Computed properties of MnFeCo4Pd2Ni8 (Fmmm)

MnFeCo4Pd2Ni8 was modelled from FeCo2PdNi4 (Pmmm; itself made from Ni3Fe by substitution) by replacing 50% of the Fe by Mn in an ordered pattern.

How was it computed?
PBEsol: plane-wave DFT (VASP), gave the structure
MACE-MPA-0: machine-learned potential, relaxed for itself
r2SCAN: meta-GGA DFT (VASP), at the PBEsol geometry

Computing times, on virtual CPUs of a shared Intel Xeon server
Method | k-points | One run
PBEsol (VASP) | 6×6×6 | 4.1 min on 12 CPUs
r2SCAN (VASP) | 6×6×6 | 17 min on 16 CPUs
r2SCAN-L (VASP) | 6×6×6 | 36 min on 16 CPUs
MACE-MPA-0 | n/a | under 1 s on 1 CPU
One run is the wall time to compute the 16-atom cell from scratch, at fixed geometry with those k-points, plus any analysis of its bands, orbitals and charges, which differs between methods.

The formation energy's elemental references include antiferromagnetic fcc Mn. The density of states is a broadened average over interpolated bands, and can be 20% or more from the value at the Fermi level itself. The spins were started parallel, and another order may lie lower.

What does the calculation predict?
Property | PBEsol | MACE-MPA-0 | r2SCAN
Formation energy (eV/atom) | 0.020 | 0.011 | n/a
Spin moment per atom (μB) | 1.12 | n/a | 1.25
Volume per atom (Å³) | 11.11 | 11.75 | n/a
Bulk modulus (GPa) | n/a | 187 | n/a
Density of states within 0.4 eV of E_F (states/eV per atom) | 1.26 | n/a | 0.82

It has no band gap in PBEsol, and the states at the Fermi level are mainly Ni d and Co d.

What is known of its stability?
At 0 K, MACE-MPA-0 finds no imaginary vibration in a supercell of 64 atoms.

Where are the atoms?
The crystal is orthorhombic (Fmmm). Its primitive cell in extended XYZ format, in Å:
16
Lattice="-3.5836 3.5208 0 3.5836 3.5208 0 0 -3.5208 -7.0474" pbc="T T T"
Mn 0 0 0
Fe 0 3.521 0
Co 0 5.262 -1.703
Co 0 1.78 -1.703
Co 0 -1.741 -5.344
Co 0 1.741 -5.344
Ni 0 3.521 -3.541
Ni 0 0 -3.507
Ni -1.793 0 -5.344
Ni 1.793 0 -5.344
Ni 1.793 3.521 -1.704
Ni -1.793 3.521 -1.704
Ni 1.792 1.76 0
Ni -1.792 1.76 0
Pd -1.792 1.76 -3.524
Pd 1.792 1.76 -3.524